Relaxed structures: Si

In pure Si, a fraction x of the Si atoms was replaced by Bi. Every composition used one cell of 8 atoms, and the atoms and the lattice relaxed.

Si (Pm-3m), relaxed in r2SCAN (VASP):
{"group": "Pm-3m", "cell": {"a": 2.522}, "sites": [["Si", "1a", 0, 0, 0]]}

BiSi3 (Im-3m), relaxed in r2SCAN (VASP):
{"group": "Im-3m", "cell": {"a": 5.502}, "sites": [["Bi", "2a", 0, 0, 0], ["Si", "6b", 0, 0, 0.5]]}

BiSi3 (Im-3m), relaxed in PBEsol (VASP):
{"group": "Im-3m", "cell": {"a": 5.464}, "sites": [["Bi", "2a", 0, 0, 0], ["Si", "6b", 0, 0, 0.5]]}

Bi5Si3 (Pm-3m), unstable to distortion according to a learned potential, relaxed in PBEsol (VASP):
{"group": "Pm-3m", "cell": {"a": 6.008}, "sites": [["Bi", "1a", 0, 0, 0], ["Bi", "1b", 0.5, 0.5, 0.5], ["Bi", "3d", 0, 0, 0.5], ["Si", "3c", 0, 0.5, 0.5]]}

Bi7Si (Pm-3m), unstable to distortion according to a learned potential, relaxed in PBEsol (VASP):
{"group": "Pm-3m", "cell": {"a": 6.322}, "sites": [["Bi", "1a", 0, 0, 0], ["Bi", "3c", 0, 0.5, 0.5], ["Bi", "3d", 0, 0, 0.5], ["Si", "1b", 0.5, 0.5, 0.5]]}
